Trigonal LiCu3Sn2 from first principles

The starting structure is that of SnCu (P6_3/mmc), with 1/3 of the Sn replaced by Li in one ordered arrangement.

Method
The geometry is from PBE (GPAW, 550 eV cutoff) under symmetry constraints. Values from the machine-learned potential PET-MAD-S 1.6 follow a separate relaxation.

Computing times, on virtual CPUs of a shared server
Method | k-points | One run
PBE (GPAW) | 8×8×2 | 2.2 min on 4 CPUs
revTPSS (VASP) | 8×8×2 | not given
PET-MAD-S 1.6 | n/a | under 1 s on 1 CPU
One run is the wall time to compute the 12-atom cell from scratch, at fixed geometry with those k-points, plus any analysis of its bands, orbitals and charges, which differs between methods.

The density of states is a broadened average over interpolated bands, and can be 20% or more from the value at the Fermi level itself. The k-mesh alone can make changes of about 3% in the density of states, so its trend here is hardly resolved.

Structure
data_LiCu3Sn2
_symmetry_space_group_name_H-M 'P-3m1'
_symmetry_Int_Tables_number 164
_cell_length_a 4.194
_cell_length_b 4.194
_cell_length_c 14.681
_cell_angle_alpha 90
_cell_angle_beta 90
_cell_angle_gamma 120
loop_
_atom_site_label
_atom_site_fract_x
_atom_site_fract_y
_atom_site_fract_z
Li1 0.3333 0.6667 0.4174
Cu1 0 0 0.3388
Cu2 0 0 0.1709
Cu3 0 0 0
Cu4 0 0 0.5
Sn1 0.6667 0.3333 0.2647
Sn2 0.3333 0.6667 0.0884

Properties
Property | Method and value
Formation energy (eV/atom) | PBE gives 0.024, PET-MAD-S 1.6 gives 0.065
Volume per atom (Å³) | PBE gives 18.64, PET-MAD-S 1.6 gives 17.94
Bulk modulus (GPa) | PET-MAD-S 1.6 gives 71
Density of states within 0.4 eV of E_F (states/eV per atom) | PBE gives 0.37

It has no band gap in PBE.

Stability
At 0 K, PET-MAD-S 1.6 finds no imaginary vibration in a supercell of 48 atoms. In PBE it is unstable against its elements.